Computed properties of SnPtS2Se2 (Pm)

The starting structure is that of PtSe2 (P-3m1), with half of the Se replaced by S and half of the Pt replaced by Sn in one ordered arrangement.

Structure relaxed by PBE+D3(BJ) in the program VASP. Also run on that structure: the hybrid HSE06 (VASP). Relaxed separately: the machine-learned potential MACE-MPA-0+D3(BJ).

Computing times, on virtual CPUs of a shared server
Method | k-points | One run
PBE+D3(BJ) (VASP) | 5×7×4 | 66 s on 1 CPU
r2SCAN (VASP) | 5×7×4 | 2.7 min on 1 CPU
HSE06 (VASP) | 3×4×2 | 6 min on 1 CPU
MACE-MPA-0+D3(BJ) | n/a | under 1 s on 1 CPU
One run is the wall time to compute the 6-atom cell from scratch, at fixed geometry with those k-points, plus any analysis of its bands, orbitals and charges, which differs between methods.

The HSE06 k-mesh misses a band edge, which was reached by a step of 0.43 eV along the PBE+D3(BJ) bands. Spin-orbit coupling is left out of the properties listed below, though the crystal holds Pt. The formation energy's elemental references include the S8 molecule.

The crystal is monoclinic (Pm). Its primitive cell in JSON:
{"lattice_angstrom": [[5.3507, 0.0, -0.043], [0.0, 3.7216, 0.0], [-0.0515, 0.0, 6.4047]], "species": ["S", "S", "Se", "Se", "Sn", "Pt"], "fractional": [[0.7313, 0.0, 0.6863], [0.759, 0.5, 0.1425], [0.2534, 0.5, 0.8548], [0.2772, 0.0, 0.318], [0.9848, 0.5, 0.4986], [0.9944, 0.0, 0.9998]]}

At 0 K, PBE+D3(BJ) finds no imaginary vibration at the zone centre.

Band gap (eV): PBE+D3(BJ) gives 0.26, HSE06 gives 0.84
Formation energy (eV/atom): PBE+D3(BJ) gives −0.437, MACE-MPA-0+D3(BJ) gives −0.434
Volume per atom (Å³): PBE+D3(BJ) gives 21.25, MACE-MPA-0+D3(BJ) gives 21.85
Bulk modulus (GPa): PBE+D3(BJ) gives 46, MACE-MPA-0+D3(BJ) gives 44